Relaxed structures: Ba3W2O9

In Ba3W2O9, one Ba atom in 6 was replaced by Gd or Hf. All runs used one cell of 28 atoms, in which the atoms and the lattice relaxed.

Ba3W2O9 (R-3c), relaxed in PBEsol:
{"group": "R-3c", "cell": {"a": 10.066, "c": 13.877}, "sites": [["Ba", "18e", 0, 0.3281, 0.25], ["O", "18e", 0, 0.1465, 0.75], ["O", "36f", 0.0019, 0.1639, 0.4113], ["W", "12c", 0, 0, 0.1446]]}

Gd substituting for Ba in Ba3W2O9 (R-3c), 1 in 6, spin-polarized, relaxed in PBEsol:
28
Lattice="5.0133 2.9241 4.5921 -5.0133 2.9241 4.5921 0 -5.7443 4.5286" pbc="T T T"
W 0.001 0.007 2.023
O 0.895 -1.266 3.444
O -1.507 0.026 3.428
O 0.895 1.318 3.412
W 0.001 0.045 4.833
O 1.738 0.038 5.544
O -0.792 -1.38 5.636
O -0.739 1.508 5.612
O -0.792 -4.313 5.749
Ba 1.695 -2.846 5.693
Ba -3.384 0.006 5.694
O 4.275 1.469 5.837
Ba 1.629 2.97 5.754
O -3.276 2.939 5.905
O 3.35 -3.067 7.946
O -4.272 -1.475 7.924
Ba -1.665 -2.812 7.983
Ba 3.348 0.043 7.994
O -1.663 0.299 8.031
O 0.894 1.514 8.046
Gd -2.15 2.95 8.02
O 0.894 4.387 7.994
O 0.741 -1.293 8.054
W -0.022 0.172 8.822
O -0.763 -1.195 10.263
O 1.454 0.078 10.285
O -0.763 1.351 10.306
W -0.022 -0.016 11.747

Gd substituting for Ba in Ba3W2O9 (R-3c), 1 in 6, spin-polarized, relaxed in r2SCAN:
28
Lattice="5.0609 2.9537 4.6315 -5.0609 2.9537 4.6315 0 -5.7873 4.5579" pbc="T T T"
W 0 0.011 2.066
O 0.93 1.336 3.437
O 0.93 -1.276 3.474
O -1.531 0.03 3.455
W 0 0.049 4.845
O 1.749 0.048 5.561
O -0.731 1.512 5.626
Ba 1.695 -2.864 5.734
O -0.783 -1.374 5.657
Ba -3.409 0.027 5.738
O -0.783 -4.354 5.812
Ba 1.651 2.986 5.804
O 4.33 1.501 5.916
O -3.312 2.965 5.981
O 3.4 -3.107 7.998
Ba -1.69 -2.81 8.044
O -4.33 -1.505 7.975
O 0.888 4.437 8.048
O 0.731 -1.268 8.125
Ba 3.37 0.037 8.056
O -1.661 0.333 8.102
O 0.888 1.53 8.125
Gd -2.195 2.984 8.087
W -0.025 0.194 8.897
O -0.767 -1.181 10.343
O 1.448 0.09 10.366
O -0.767 1.361 10.389
W -0.025 -0.013 11.835

Hf substituting for Ba in Ba3W2O9 (R-3c), 1 in 6, relaxed in PBEsol:
28
Lattice="5.1562 2.9287 4.6128 -5.1562 2.9287 4.6128 0 -5.6501 4.4869" pbc="T T T"
W -0.066 0.044 2.145
O -1.688 0.052 3.428
O 0.983 1.389 3.371
O 3.553 2.015 3.408
O 0.983 -1.286 3.485
W -0.066 0.06 4.711
O 1.847 0.089 5.395
O -0.661 1.602 5.461
O -0.847 -1.352 5.576
Ba 1.731 -2.773 5.672
Ba -3.474 0.144 5.665
O -0.847 -4.194 5.768
Ba 1.683 2.889 5.804
O 4.495 1.431 6.008
O -3.309 2.944 6.074
Ba -1.732 -2.717 7.933
O 0.596 -1.082 7.916
O 1.104 4.378 7.937
O -4.56 -1.536 8.04
Ba 3.424 0.099 8.023
Hf -2.53 2.981 8.041
O -1.603 1.017 8.061
O 1.104 1.583 8.145
W -0.02 0.357 8.832
O -0.756 -1.063 10.096
O 1.427 0.156 10.284
O -0.756 1.374 10.472
W -0.02 -0.046 11.737

Hf substituting for Ba in Ba3W2O9 (R-3c), 1 in 6, relaxed in r2SCAN:
28
Lattice="5.1942 2.9581 4.6622 -5.1942 2.9581 4.6622 0 -5.6909 4.5249" pbc="T T T"
W -0.066 0.05 2.182
O 0.996 1.399 3.411
O 3.59 2.018 3.426
O 0.996 -1.286 3.514
O -1.689 0.056 3.462
W -0.066 0.062 4.743
O 1.858 0.092 5.428
O -0.665 1.593 5.505
O -0.836 -1.352 5.608
Ba 1.733 -2.789 5.725
Ba -3.491 0.167 5.724
O -0.836 -4.226 5.842
Ba 1.704 2.904 5.863
O 4.529 1.477 6.082
O -3.336 2.979 6.159
Ba -1.748 -2.71 8.013
O 0.582 -1.044 8.002
O 1.102 4.422 8
O -4.612 -1.576 8.11
Ba 3.446 0.09 8.098
Hf -2.552 3.014 8.124
O -1.604 1.052 8.161
O 1.102 1.607 8.249
W -0.021 0.387 8.93
O -0.759 -1.046 10.189
O 1.424 0.169 10.387
O -0.759 1.384 10.585
W -0.021 -0.049 11.844
